Computed properties of CdHg3O4 (Pm)

This crystal was derived from HgO (Pnma) by replacing 25% of the Hg by Cd in an ordered pattern.

How was it computed?
We optimised the atoms and lattice with plane-wave rVV10 in our DFT code, keeping the symmetry. We then ran the hybrid HSE06+D3(BJ) (VASP) on the result. For comparison we relaxed it with r2SCAN+D3(BJ) (our DFT code).

Computing times, on virtual CPUs of a shared AMD EPYC server
Method | k-points | One run
rVV10 (our DFT code) | 5×6×10 | 1.9 min on 1 CPU
r2SCAN+D3(BJ) (our DFT code) | 5×6×10 | 76 s on 1 CPU
HISS (our DFT code) | 3×4×5 | 63 s on 2 CPUs
HSE06+D3(BJ) (VASP) | 3×4×5 | not given
One run is the wall time to compute the 8-atom cell from scratch, at fixed geometry with those k-points, plus any analysis of its bands, orbitals and charges, which differs between methods.

Spin-orbit coupling is left out of the properties listed below, though the crystal holds Hg. The geometry comes from the rVV10 functional, which tends to make lattice constants too large, by up to about 3%.

What does the calculation predict?
Band gap (eV): rVV10 gives 0.45, HSE06+D3(BJ) gives 1.25, r2SCAN+D3(BJ) gives 0.73
Formation energy (eV/atom): rVV10 gives −0.571, r2SCAN+D3(BJ) gives −0.596
Volume per atom (Å³): rVV10 gives 16.20, r2SCAN+D3(BJ) gives 15.31
Bulk modulus (GPa): r2SCAN+D3(BJ) gives 65

In rVV10 the gap is indirect; the valence edge is mainly O p and Hg d; the conduction edge is mainly O p and Hg d. The hybrid HISS in our DFT code disagrees on the band gap, giving 1.75 eV.

What is known of its stability?
At 0 K, rVV10 finds a vibration that is very soft or unstable, though r2SCAN+D3(BJ) finds no imaginary vibration at the zone centre.

Where are the atoms?
The crystal is monoclinic (Pm). Its primitive cell in extended XYZ format, in Å:
8
Lattice="6.9231 0 0.6017 0 5.3337 0 0.3231 0 3.5378" pbc="T T T"
O 5.832 4 0.728
O 1.41 1.333 3.451
O 4.447 1.333 2.601
O 2.806 4 1.5
Cd 4.483 4 2.892
Hg 2.757 1.333 1.246
Hg 6.218 1.333 1.53
Hg 1.032 4 2.609